Monoclinic InGaAl4N6 from first principles

InGaAl4N6 was modelled from GaAl2N3 (Cm; itself made from AlN by substitution) by replacing 50% of the Ga by In in an ordered pattern.

How was it computed?
We optimised the atoms and lattice with plane-wave PBEsol in VASP, keeping the symmetry. We then ran the hybrid HSE06@PBE (GPAW) on the result. For comparison we relaxed it with the machine-learned potential PET-OMat-S.

Computing times, on virtual CPUs of a shared server
Method | k-points | One run
PBEsol (VASP) | 8×5×8 | not given
SCAN (GPAW) | 8×5×8 | 24 min on 8 CPUs
HSE06@PBE (GPAW) | 5×3×5 | 14 min on 4 CPUs
PET-OMat-S | n/a | under 1 s on 1 CPU
One run is the wall time to compute the 12-atom cell from scratch, at fixed geometry with those k-points, plus any analysis of its bands, orbitals and charges, which differs between methods.

Where are the atoms?
The crystal is monoclinic (Cm). Its primitive cell in POSCAR format:
InGaAl4N6
1.0
0 3.1807 0
0.0097 0 -5.1589
-8.3215 1.5904 0.0156
N Al In Ga
6 4 1 1
Direct
0.8763 0.1378 0.2475
0.4451 0.5824 0.1099
0.2247 0.1277 0.5507
0.7763 0.6276 0.4474
0.5647 0.1328 0.8706
0.112 0.616 0.7761
0.8855 0.4969 0.229
0.2227 0.5015 0.5546
0.7739 0.0017 0.4521
0.558 0.499 0.884
0.4449 0.9984 0.1103
0.116 0.9983 0.768

What is known of its stability?
At 0 K, PET-OMat-S finds no imaginary vibration in a supercell of 48 atoms.

What does the calculation predict?
Property | Method and value
Band gap (eV) | PBEsol gives 2.21, HSE06@PBE gives 3.49
Formation energy (eV/atom) | PBEsol gives −1.077, PET-OMat-S gives −1.009
Volume per atom (Å³) | PBEsol gives 11.38, PET-OMat-S gives 11.63
Bulk modulus (GPa) | PET-OMat-S gives 173
Harmonic-mean electron mass (m_e) | PBEsol gives 0.248
Harmonic-mean hole mass (m_e) | PBEsol gives 0.75

In PBEsol the gap is direct; the valence edge is mainly N p.